Monoclinic Re2Mo2S3Se2Te3 from first principles

Re2Mo2S3Se2Te3 was built from Mo4S3Se2Te3 (Cm; itself made from MoS2 by substitution) by replacing 50% of the Mo by Re in an ordered pattern.

We optimised the atoms and lattice with plane-wave PBE+D3(BJ), keeping the symmetry.

Computing times, on virtual CPUs of a shared Intel Xeon (Granite Rapids) server
Method | k-points | One run
PBE+D3(BJ) | 9×5×9 | 2.4 min on 6 CPUs
r2SCAN+D3(BJ)-ATM | 9×5×9 | 3.7 min on 2 CPUs
HSEsol | 5×3×5 | 5.1 min on 6 CPUs
One run is the wall time to compute the 12-atom cell from scratch, at fixed geometry with those k-points, plus any analysis of its bands, orbitals and charges, which differs between methods.

The density of states is a broadened average over interpolated bands, and can be 20% or more from the value at the Fermi level itself. The formation energy's elemental references include the S8 molecule.

data_Re2Mo2S3Se2Te3
_symmetry_space_group_name_H-M 'Cm'
_symmetry_Int_Tables_number 8
_cell_length_a 26.591
_cell_length_b 3.252
_cell_length_c 5.649
_cell_angle_alpha 90
_cell_angle_beta 99.04
_cell_angle_gamma 90
loop_
_atom_site_label
_atom_site_fract_x
_atom_site_fract_y
_atom_site_fract_z
S1 0.8212 0 0.5169
S2 0.0689 0 0.4008
S3 0.6813 0 0.9877
Se1 0.5557 0 0.8897
Se2 0.4406 0 0.1071
Re1 0.3736 0 0.7449
Re2 0.622 0 0.2559
Mo1 0.874 0 0.2023
Mo2 0.1229 0 0.792
Te1 0.1969 0 0.4975
Te2 0.9466 0 0.6061
Te3 0.2964 0 0.999

Property | PBE+D3(BJ)
Formation energy (eV/atom) | −0.391
Volume per atom (Å³) | 20.10
Density of states within 0.4 eV of E_F (states/eV per atom) | 0.41

It has no band gap in PBE+D3(BJ), and the states at the Fermi level are mainly Re d and Mo d.

Its PBE+D3(BJ) energy of mixing from Mo4S3Se2Te3 and Re4S3Se2Te3 in the Cm structure is +22 meV/atom.